Triclinic RbCrF5 from first principles

The starting structure is Materials Project mp-559677.

Method
VASP relaxed the atoms and the lattice in PBE+U, with PBE PAW potentials (F, Cr_pv, Rb_sv), a 520 eV cutoff, Gaussian smearing of 0.05 eV, U = 3.7 eV on Cr d and 4×3×2 k-points along the computed cell's own vectors. r2SCAN was run once at that geometry, with no U, from the same starting spins. Its potential for Cr has the 3p shell in the core. The spins are collinear and spin–orbit coupling is left out, so no moment has an orbital part. An atom's moment is the part within a sphere round it, so the atoms' moments needn't add up to the cell's. In a test, such moments on V to Ni lay typically 0.2 to 0.4 μB from measured ordered moments. In a test, a search of spin orders like the one below ended with antiparallel spins for three in four known antiferromagnets, and with parallel ones for seven in eight ferromagnets.

Computing times, on virtual CPUs of a shared Intel Xeon server
Method | k-points | Work | Runs | Total CPU time
PBE+U (VASP) | 4×3×2 | 1 cell of 28 atoms, relaxed | 17 | 18 h
r2SCAN (VASP) | 4×3×2 | 1 cell of 28 atoms, fixed geometry | 1 | 11 h
A total includes any relaxation, mostly from another method's geometry, and further runs for band edges, spin states, other properties or references, whose cells and meshes can differ.

The relaxed crystal lies within 0.1 Å of the higher symmetry Pmc21. In a test of crystals so near a higher symmetry, about one in twenty had stopped over 1 meV per atom short of its minimum. The PBE+U formation energy is against the pure elements, each relaxed by the same method but with no U on Cr. It includes the fitted corrections of Wang et al. (2021) that the Materials Project uses: −0.462 eV for each F and −1.999 eV for each Cr. In a test on known compounds, such values lay typically 0.05 eV per atom from measured enthalpies, and over 0.18 in one case of ten. It doesn't show whether the crystal is stable against other compounds.

Results
Net spin moment of the 28-atom cell: PBE+U gives 0.00 μB, r2SCAN gives 0.00 μB
Formation energy: PBE+U gives −2.891 eV/atom
Volume: PBE+U gives 16.80 Å³ per atom

In PBE+U the state given has antiparallel spins that cancel, and a gap at the computed k-points. Its spins started with sizes of 4 μB on Cr. The crystal was first relaxed from a start with parallel spins, and two other patterns of signs were then tried at that geometry. The lower lay 219 meV per atom of Cr below the first state, so it was relaxed in its turn and was taken further. The first had parallel spins, with a net moment of 8.00 μB for this cell. An order that wasn't tried may lie lower. While the symmetry was kept, the lowest of these states had partly filled d levels and no gap. So it was relaxed again with no symmetry, which lets the d orbitals fill otherwise. That lowered it by 35 meV per atom, and gave the structure and values here. The orders weren't compared again. Any distortions of under 0.02 Å were then averaged out. The crystal started in the space group Pmc21 and ended in P1. That change may belong to this one state at 0 K, and need not be seen in a sample.

Structure
The crystal is triclinic (P1). Its 28-atom cell in fractional coordinates:
a, b, c = 5.653, 7.859, 10.59 Å; α, β, γ = 90°, 89.93°, 90°
F 0.2723 0.5412 0.9178
F 0.7489 0.703 0.2394
F 0.2284 0.0444 0.2372
F 0.7468 0.2955 0.7392
F 0.4978 0.2439 0.946
F 0.7731 0.9538 0.7367
F 0.5 0.5621 0.7013
F 0.2282 0.9558 0.7373
F 0.0011 0.8467 0.0733
F 0.7733 0.0449 0.237
F 0.5007 0.4373 0.2013
F 0.729 0.4596 0.4173
F 0.2509 0.7023 0.2397
F 0.9996 0.8588 0.4118
F 0.0003 0.1529 0.5732
F 0.2487 0.2979 0.74
F 0.9976 0.1404 0.9117
F 0.2722 0.4589 0.4176
F 0.4997 0.7555 0.446
F 0.729 0.5392 0.917
Cr 0.0005 0.8814 0.2427
Cr 0.5003 0.5797 0.3366
Cr 0.4993 0.4197 0.8365
Cr 0.9994 0.118 0.7426
Rb 0.5013 0.8804 0.9782
Rb 0.5006 0.119 0.4782
Rb 0.0008 0.3703 0.1243
Rb 0.0002 0.629 0.6243

Spin moments in μB, in the same order of atoms:
PBE+U: 0.00 0.00 0.00 0.00 0.02 0.00 0.02 0.00 −0.02 0.00 −0.02 0.00 0.00 −0.02 0.02 0.00 0.02 0.00 −0.02 0.00 2.02 2.02 −2.02 −2.02 0.00 0.00 0.00 0.00
r2SCAN: −0.01 0.01 0.01 −0.01 0.02 −0.01 0.02 −0.01 −0.02 0.01 −0.02 0.01 0.01 −0.02 0.02 −0.01 0.02 0.01 −0.02 −0.01 1.97 1.96 −1.96 −1.97 0.00 0.00 0.00 0.00